Relaxed structures: CoAg

In CoAg, every Co atom was replaced by Ru or Ir. Each began in the structure of CoAg, and the atoms and the lattice relaxed within its symmetry.

IrAg (P-6m2), relaxed in PBE (ABINIT):
{"group": "P-6m2", "cell": {"a": 2.749, "c": 4.872}, "sites": [["Ag", "1d", "1/3", "2/3", 0.5], ["Ir", "1a", 0, 0, 0]]}

IrAg (P-6m2), held on the lattice of CoAg, spin-polarized, relaxed in PBE (ABINIT):
{"group": "P-6m2", "cell": {"a": 2.716, "c": 4.596}, "sites": [["Ag", "1d", "1/3", "2/3", 0.5], ["Ir", "1a", 0, 0, 0]]}
